Relaxed structures: CsBe2BO3F2

In CsBe2BO3F2, every Cs atom was replaced by K, Rb or Tl. Each began in the structure of CsBe2BO3F2, and the atoms and the lattice relaxed within its symmetry.

TlBe2BO3F2 (R32), relaxed in PBE (VASP):
{"group": "R32", "cell": {"a": 4.471, "c": 20.53}, "sites": [["B", "3b", 0, 0, 0.5], ["Be", "6c", 0, 0, 0.1941], ["F", "6c", 0, 0, 0.27], ["O", "9e", 0, 0.6912, 0.5], ["Tl", "3a", 0, 0, 0]]}

TlBe2BO3F2 (R32), held on the lattice of CsBe2BO3F2, relaxed in PBE (VASP):
{"group": "R32", "cell": {"a": 4.493, "c": 21.871}, "sites": [["B", "3b", 0, 0, 0.5], ["Be", "6c", 0, 0, 0.1927], ["F", "6c", 0, 0, 0.2647], ["O", "9e", 0, 0.6918, 0.5], ["Tl", "3a", 0, 0, 0]]}
